Relaxed structures: Ga4N3As

Shear strain was applied to Ga4N3As between [010] and [100]. The strain is the decrease of the right angle between them, in hundredths of a radian. Indices refer to the conventional cell of the ordered crystal (Pmm2). Only the atoms relaxed in the strained cells.

Ga4N3As (Pmm2), +0.75% shear strain between [010] and [100], relaxed in PBE (Quantum ESPRESSO):
{"group": "P2", "cell": {"a": 3.385, "b": 4.819, "c": 6.957, "beta": 90.43}, "sites": [["As", "1d", 0.5, 0.2549, 0.5], ["Ga", "1a", 0, 0.0219, 0], ["Ga", "1b", 0, 0.9103, 0.5], ["Ga", "2e", 0.4998, 0.526, 0.2132], ["N", "1c", 0.5, 0.2549, 0], ["N", "2e", 0.0002, 0.753, 0.7745]]}

Ga4N3As (Pmm2), +1.5% shear strain between [010] and [100], relaxed in PBE (Quantum ESPRESSO):
{"group": "P2", "cell": {"a": 3.385, "b": 4.819, "c": 6.957, "beta": 90.86}, "sites": [["As", "1d", 0.5, 0.2549, 0.5], ["Ga", "1a", 0, 0.0219, 0], ["Ga", "1b", 0, 0.9103, 0.5], ["Ga", "2e", 0.4996, 0.526, 0.2132], ["N", "1c", 0.5, 0.2549, 0], ["N", "2e", 0.0005, 0.753, 0.7745]]}

Ga4N3As (Pmm2), +2.25% shear strain between [010] and [100], relaxed in PBE (Quantum ESPRESSO):
{"group": "P2", "cell": {"a": 3.385, "b": 4.819, "c": 6.958, "beta": 91.29}, "sites": [["As", "1d", 0.5, 0.2549, 0.5], ["Ga", "1a", 0, 0.0219, 0], ["Ga", "1b", 0, 0.9103, 0.5], ["Ga", "2e", 0.4994, 0.526, 0.2131], ["N", "1c", 0.5, 0.2549, 0], ["N", "2e", 0.0007, 0.753, 0.7745]]}
